Relaxed structures: NaLiCdO2

In NaLiCdO2, every Na atom was replaced by K, Rb or Ag. Each began in the structure of NaLiCdO2, and the atoms and the lattice relaxed within its symmetry.

NaLiCdO2 (C2/m), relaxed in r2SCAN:
{"group": "C2/m", "cell": {"a": 11.564, "b": 3.377, "c": 6.632, "beta": 97.49}, "sites": [["Cd", "4i", 0.0289, 0.5, 0.7344], ["Li", "4i", 0.1826, 0, 0.5558], ["Na", "4i", 0.2048, 0, 0.1663], ["O", "4i", 0.1394, 0, 0.8314], ["O", "4i", 0.1443, 0.5, 0.4155]]}

KLiCdO2 (C2/m), relaxed in r2SCAN:
{"group": "C2/m", "cell": {"a": 11.49, "b": 3.559, "c": 7.581, "beta": 100.35}, "sites": [["Cd", "4i", 0.0432, 0.5, 0.6946], ["K", "4i", 0.1753, 0, 0.1541], ["Li", "4i", 0.1879, 0, 0.5511], ["O", "4i", 0.1385, 0, 0.8], ["O", "4i", 0.1399, 0.5, 0.4384]]}

RbLiCdO2 (C2/m), relaxed in PBEsol:
{"group": "C2/m", "cell": {"a": 11.465, "b": 3.597, "c": 7.915, "beta": 101.23}, "sites": [["Cd", "4i", 0.0456, 0.5, 0.6849], ["Li", "4i", 0.1873, 0, 0.5479], ["O", "4i", 0.1367, 0, 0.7904], ["O", "4i", 0.1396, 0.5, 0.4425], ["Rb", "4i", 0.1668, 0, 0.15]]}

AgLiCdO2 (C2/m), unstable to distortion according to a learned potential, relaxed in PBEsol:
{"group": "C2/m", "cell": {"a": 11.466, "b": 3.338, "c": 6.604, "beta": 90.79}, "sites": [["Ag", "4i", 0.1846, 0, 0.1453], ["Cd", "4i", 0.0148, 0.5, 0.7414], ["Li", "4i", 0.1868, 0, 0.5692], ["O", "4i", 0.1232, 0, 0.8342], ["O", "4i", 0.1439, 0.5, 0.433]]}

AgLiCdO2 (C2/m), held on the lattice of NaLiCdO2, relaxed in r2SCAN:
{"group": "C2/m", "cell": {"a": 11.561, "b": 3.377, "c": 6.632, "beta": 97.44}, "sites": [["Ag", "4i", 0.1698, 0, 0.1564], ["Cd", "4i", 0.0287, 0.5, 0.7381], ["Li", "4i", 0.1905, 0, 0.5687], ["O", "4i", 0.1401, 0, 0.8288], ["O", "4i", 0.1416, 0.5, 0.4347]]}

AgLiCdO2 (C2/m), held on the lattice of NaLiCdO2, relaxed in PBEsol:
{"group": "C2/m", "cell": {"a": 11.583, "b": 3.372, "c": 6.704, "beta": 98.7}, "sites": [["Ag", "4i", 0.1644, 0, 0.1539], ["Cd", "4i", 0.0301, 0.5, 0.7411], ["Li", "4i", 0.1902, 0, 0.5694], ["O", "4i", 0.1412, 0.5, 0.4302], ["O", "4i", 0.1434, 0, 0.8307]]}
